Relaxed structures: LiZnP

In LiZnP, every Zn atom was replaced by Mg or Hg. Each began in the structure of LiZnP, and the atoms and the lattice relaxed within its symmetry.

LiHgP (F-43m), relaxed in PBEsol (VASP):
{"group": "F-43m", "cell": {"a": 6.063}, "sites": [["Hg", "4c", 0.25, 0.25, 0.25], ["Li", "4d", 0.25, 0.25, 0.75], ["P", "4a", 0, 0, 0]]}

LiHgP (F-43m), relaxed in LDA (GPAW):
{"group": "F-43m", "cell": {"a": 6.01}, "sites": [["Hg", "4c", 0.25, 0.25, 0.25], ["Li", "4d", 0.25, 0.25, 0.75], ["P", "4a", 0, 0, 0]]}
